Relaxed structures: HfZrWMo3

One point defect at a time was put into HfZrWMo3: Mo vacancy; W-on-Mo antisite; Mo-on-Hf antisite. The perfect cell has 24 atoms. Its lattice was held, and the atoms relaxed.

A neutral Mo vacancy in HfZrWMo3 (R3m), 24-atom cell, relaxed in PBEsol:
23
Lattice="-5.3075 3.0643 -4.3676 0 6.1285 4.3676 5.3075 3.0643 -4.3676" pbc="T T T"
Zr 0 6.095 -5.525
W -2.634 4.598 -4.914
W 2.634 4.598 -4.914
W 0 9.118 -4.862
Hf 0 12.215 -4.352
Hf 0 3.108 -4.29
Mo -2.656 3.064 -2.731
Mo 2.656 3.064 -2.731
Mo -3.963 5.367 -2.721
Mo 3.963 5.367 -2.721
Mo -1.276 5.475 -2.742
Mo 1.276 5.475 -2.742
Mo -1.276 9.842 -2.715
Mo 1.276 9.842 -2.715
Zr 0 3.093 -1.103
Zr -2.709 7.658 -1.053
Zr 2.709 7.658 -1.053
W 0 6.2 -0.595
Hf -2.587 4.603 -0.049
Hf 2.587 4.603 -0.049
Mo 0 4.597 1.64
Mo -1.344 6.893 1.628
Mo 1.344 6.893 1.628

A neutral W-on-Mo antisite in HfZrWMo3 (R3m), 24-atom cell, relaxed in PBEsol:
24
Lattice="-5.3075 3.0643 -4.3676 0 6.1285 4.3676 5.3075 3.0643 -4.3676" pbc="T T T"
Zr 0 6.131 -5.455
W -2.655 4.596 -4.913
W 2.655 4.596 -4.913
W 0 9.197 -4.917
Hf -2.648 7.661 -4.363
Hf 2.648 7.661 -4.363
Mo -2.654 3.064 -2.73
Mo 2.654 3.064 -2.73
Mo -3.982 5.362 -2.731
Mo -1.329 5.357 -2.729
Mo 1.329 5.357 -2.729
Mo 3.982 5.362 -2.731
W 0 7.661 -2.73
Mo -1.329 9.965 -2.73
Mo 1.329 9.965 -2.73
Zr 0 3.063 -1.093
Zr -2.649 7.66 -1.096
Zr 2.649 7.66 -1.096
W 0 6.124 -0.543
Hf 0 0.003 0
Hf 0 9.19 -0.006
Mo 0 4.596 1.638
Mo -1.326 6.895 1.639
Mo 1.326 6.895 1.639

A neutral Mo-on-Hf antisite in HfZrWMo3 (R3m), 24-atom cell, relaxed in PBEsol:
{"group": "R3m", "cell": {"a": 10.615, "c": 13.103}, "sites": [["Hf", "9b", 0.1667, 0.3334, 0.3334], ["Mo", "3a", 0, 0, 0.9999], ["Mo", "9b", 0.0832, 0.1664, 0.7927], ["Mo", "9b", 0.1678, 0.0839, 0.458], ["Mo", "18c", 0.0851, 0.4178, 0.7913], ["W", "3a", 0, 0, 0.6258], ["W", "9b", 0.0022, 0.5011, 0.6249], ["Zr", "3a", 0, 0, 0.2495], ["Zr", "9b", 0.1671, 0.3342, 0.5834]]}
